Relaxed structures: HfRh2Ga

In HfRh2Ga, one Rh atom in 16 was replaced by Pd or Au. All runs used one cell of 32 atoms, in which the atoms and the lattice relaxed.

HfRh2Ga (P4/mmm), relaxed in r2SCAN:
{"group": "P4/mmm", "cell": {"a": 4.186, "c": 3.499}, "sites": [["Ga", "1c", 0.5, 0.5, 0], ["Hf", "1a", 0, 0, 0], ["Rh", "2e", 0, 0.5, 0.5]]}

HfRh2Ga (P4/mmm), relaxed in PBEsol:
{"group": "P4/mmm", "cell": {"a": 4.162, "c": 3.49}, "sites": [["Ga", "1c", 0.5, 0.5, 0], ["Hf", "1a", 0, 0, 0], ["Rh", "2e", 0, 0.5, 0.5]]}

HfRh2Ga (P4/mmm), relaxed in HSE06:
{"group": "P4/mmm", "cell": {"a": 4.192, "c": 3.483}, "sites": [["Ga", "1c", 0.5, 0.5, 0], ["Hf", "1a", 0, 0, 0], ["Rh", "2e", 0, 0.5, 0.5]]}

Pd substituting for Rh in HfRh2Ga (P4/mmm), 1 in 16, relaxed in r2SCAN:
{"group": "Immm", "cell": {"a": 8.346, "b": 8.389, "c": 14.075}, "sites": [["Ga", "8m", 0.2492, 0.5, 0.3762], ["Ga", "8m", 0.2499, 0, 0.3725], ["Hf", "8l", 0, 0.2474, 0.1269], ["Hf", "8l", 0, 0.2492, 0.3759], ["Pd", "2d", 0, 0.5, 0], ["Rh", "2a", 0, 0, 0], ["Rh", "2b", 0, 0.5, 0.5], ["Rh", "2c", 0, 0, 0.5], ["Rh", "4i", 0, 0, 0.2499], ["Rh", "4j", 0, 0.5, 0.2516], ["Rh", "8k", 0.25, 0.25, 0.25], ["Rh", "8n", 0.2485, 0.2511, 0]]}

Pd substituting for Rh in HfRh2Ga (P4/mmm), 1 in 16, relaxed in PBEsol:
{"group": "Immm", "cell": {"a": 8.293, "b": 8.341, "c": 14.045}, "sites": [["Ga", "8m", 0.2492, 0, 0.3759], ["Ga", "8m", 0.25, 0.5, 0.3729], ["Hf", "8l", 0, 0.2507, 0.3758], ["Hf", "8l", 0, 0.2526, 0.1269], ["Pd", "2a", 0, 0, 0], ["Rh", "2b", 0, 0.5, 0.5], ["Rh", "2c", 0, 0, 0.5], ["Rh", "2d", 0, 0.5, 0], ["Rh", "4i", 0, 0, 0.2513], ["Rh", "4j", 0, 0.5, 0.2501], ["Rh", "8k", 0.25, 0.25, 0.25], ["Rh", "8n", 0.2485, 0.2491, 0]]}

Pd substituting for Rh in HfRh2Ga (P4/mmm), 1 in 16, relaxed in HSE06:
{"group": "Immm", "cell": {"a": 8.365, "b": 8.405, "c": 14.001}, "sites": [["Ga", "8m", 0.2493, 0.5, 0.3768], ["Ga", "8m", 0.2498, 0.5, 0.1283], ["Hf", "8l", 0, 0.2475, 0.1271], ["Hf", "8l", 0, 0.2488, 0.3761], ["Pd", "2d", 0, 0.5, 0], ["Rh", "2a", 0, 0, 0], ["Rh", "2b", 0, 0.5, 0.5], ["Rh", "2c", 0, 0, 0.5], ["Rh", "4i", 0, 0, 0.2497], ["Rh", "4j", 0, 0.5, 0.2523], ["Rh", "8k", 0.25, 0.25, 0.25], ["Rh", "8n", 0.2485, 0.2514, 0]]}

Au substituting for Rh in HfRh2Ga (P4/mmm), 1 in 16, relaxed in r2SCAN:
{"group": "Immm", "cell": {"a": 8.333, "b": 8.387, "c": 14.208}, "sites": [["Au", "2a", 0, 0, 0], ["Ga", "8m", 0.248, 0.5, 0.3687], ["Ga", "8m", 0.2488, 0, 0.3771], ["Hf", "8l", 0, 0.2514, 0.3768], ["Hf", "8l", 0, 0.2547, 0.1287], ["Rh", "2b", 0, 0.5, 0.5], ["Rh", "2c", 0, 0, 0.5], ["Rh", "2d", 0, 0.5, 0], ["Rh", "4i", 0, 0, 0.2538], ["Rh", "4j", 0, 0.5, 0.2496], ["Rh", "8k", 0.25, 0.25, 0.25], ["Rh", "8n", 0.2482, 0.2489, 0]]}

Au substituting for Rh in HfRh2Ga (P4/mmm), 1 in 16, relaxed in PBEsol:
{"group": "Immm", "cell": {"a": 8.279, "b": 8.337, "c": 14.176}, "sites": [["Au", "2d", 0, 0.5, 0], ["Ga", "8m", 0.2481, 0, 0.3695], ["Ga", "8m", 0.2489, 0.5, 0.3766], ["Hf", "8l", 0, 0.2451, 0.1287], ["Hf", "8l", 0, 0.2489, 0.3767], ["Rh", "2a", 0, 0, 0], ["Rh", "2b", 0, 0.5, 0.5], ["Rh", "2c", 0, 0, 0.5], ["Rh", "4i", 0, 0, 0.2499], ["Rh", "4j", 0, 0.5, 0.2533], ["Rh", "8k", 0.25, 0.25, 0.25], ["Rh", "8n", 0.2482, 0.2508, 0]]}

Au substituting for Rh in HfRh2Ga (P4/mmm), 1 in 16, relaxed in HSE06:
{"group": "Immm", "cell": {"a": 8.353, "b": 8.399, "c": 14.14}, "sites": [["Au", "2d", 0, 0.5, 0], ["Ga", "8m", 0.2483, 0, 0.3679], ["Ga", "8m", 0.2489, 0.5, 0.3776], ["Hf", "8l", 0, 0.2449, 0.1291], ["Hf", "8l", 0, 0.2483, 0.3771], ["Rh", "2a", 0, 0, 0], ["Rh", "2b", 0, 0.5, 0.5], ["Rh", "2c", 0, 0, 0.5], ["Rh", "4i", 0, 0, 0.2496], ["Rh", "4j", 0, 0.5, 0.2542], ["Rh", "8k", 0.25, 0.25, 0.25], ["Rh", "8n", 0.2481, 0.2519, 0]]}
